Crystal record: Sn2TiSe3Te3 (P3m1)

This crystal was derived from Hf2VSe3Te3 (P3m1; itself made from HfSe2 by substitution) by replacing Hf by Sn, then replacing V by Ti.

How was it computed?
PBE+D3(BJ): plane-wave DFT (GPAW), gave the structure
r2SCAN+rVV10: meta-GGA DFT (VASP), at the PBE+D3(BJ) geometry
optB88-vdW: plane-wave DFT (VASP), relaxed for itself

Computing times, on virtual CPUs of a shared server
Method | k-points | One run
PBE+D3(BJ) (GPAW) | 10×10×2 | 3.7 min on 2 CPUs
optB88-vdW (VASP) | 10×10×2 | not given
r2SCAN+rVV10 (VASP) | 10×10×2 | not given
HSE06 (VASP) | 6×6×1 | not given
One run is the wall time to compute the 9-atom cell from scratch, at fixed geometry with those k-points, plus any analysis of its bands, orbitals and charges, which differs between methods.

The density of states is a broadened average over interpolated bands, and can be 20% or more from the value at the Fermi level itself.

Where are the atoms?
data_Sn2TiSe3Te3
_symmetry_space_group_name_H-M 'P3m1'
_symmetry_Int_Tables_number 156
_cell_length_a 3.829
_cell_length_b 3.829
_cell_length_c 18.499
_cell_angle_alpha 90
_cell_angle_beta 90
_cell_angle_gamma 120
loop_
_atom_site_label
_atom_site_fract_x
_atom_site_fract_y
_atom_site_fract_z
Ti1 0 0 0.6773
Se1 0.3333 0.6667 0.4325
Se2 0.6667 0.3333 0.8982
Se3 0.3333 0.6667 0.7484
Te1 0.6667 0.3333 0.2405
Te2 0.3333 0.6667 0.09
Te3 0.6667 0.3333 0.5829
Sn1 0 0 0.9844
Sn2 0 0 0.3457

What does the calculation predict?
Property | PBE+D3(BJ) | r2SCAN+rVV10 | optB88-vdW
Formation energy (eV/atom) | −0.416 | n/a | −0.413
Volume per atom (Å³) | 26.10 | n/a | 28.37
Density of states at E_F (states/eV per atom) | 0.42 | 0.35 | 0.42

It has no band gap in PBE+D3(BJ), and the states at the Fermi level are mainly Te p and Ti d.